Computed properties of Nb2Ru3In (P4/mmm)

This crystal was built from Ta2Ru3In (P4/mmm) by replacing Ta by Nb.

How was it computed?
r2SCAN: meta-GGA DFT (our DFT code), gave the structure
HSE06: hybrid DFT (our DFT code), relaxed for itself

Computing times, on virtual CPUs of a shared Intel Xeon server
Method | k-points | One run
r2SCAN (our DFT code) | 11×11×4 | 51 s on 1 CPU
r2SCAN+rVV10 (our DFT code) | 11×11×4 | 34 s on 1 CPU
HSE06 (our DFT code) | 9×9×3 | 87 s on 2 CPUs
HISS+SOC (our DFT code) | 9×9×3 | 3 min on 12 CPUs
One run is the wall time to compute the 6-atom cell from scratch, at fixed geometry with those k-points, plus any analysis of its bands, orbitals and charges, which differs between methods.

The plasma energy is the unscreened one, from the bands' slopes on the Fermi surface, which was sampled on a fine grid of its own, and not on the k-mesh. It is not the plasmon's energy, which is shifted by transitions between bands. Among metals that have been measured, Drude fits to optical data mostly come within 10% of such values for simple and noble metals. They are up to about 40% lower for transition metals and their compounds, and lower still for strongly correlated ones. The mean over directions is a root mean square, and can be far from the value in any one direction: here the values in the basal plane and along c differ by a factor of up to 3.7. The product ρλ of resistivity and mean free path follows from the Fermi surface alone, which was sampled on a fine grid of its own, and not on the k-mesh. It assumes one mean free path λ for all electrons, and gives neither ρ nor λ by itself. The smaller it is, the less resistivity a thin film's or wire's surfaces add. As a guide to real films it is rough: among metals that have been measured, fits to resistivity against thickness match it for some, and are larger for most, at times tenfold. The mean over directions is a harmonic one, and can be far from the value in any one direction: here the values in the basal plane and along c differ by a factor of up to 9.7. HSE06 tends to make a metal's bands too wide and its moments too large, so a GGA is often nearer to measurement.

What does the calculation predict?
Formation energy (eV/atom): r2SCAN gives −0.303, HSE06 gives −0.419
Volume per atom (Å³): r2SCAN gives 16.02, HSE06 gives 15.77
Drude plasma energy (mean over directions), in eV: r2SCAN gives 3.31
Resistivity times mean free path, ρλ (mean over directions), in 10⁻¹⁶ Ω m²: r2SCAN gives 14.5

It has no band gap in r2SCAN, and the states at the Fermi level are mainly Ru d and Nb d. It has none in HSE06 or HISS+SOC either.

What is known of its stability?
At 0 K, PBEsol in our DFT code finds an imaginary vibration in a supercell of 192 atoms, which may only come from too few k-points, though PBEsol in the program VASP finds no imaginary vibration at the zone centre.

Where are the atoms?
The crystal is tetragonal, P4/mmm (No. 123), with a = 3.185 Å, c = 9.475 Å. Its sites are Ru 1c (1/2, 1/2, 0), 2h (1/2, 1/2, 0.319); In 1b (0, 0, 1/2); Nb 2g (0, 0, 0.166).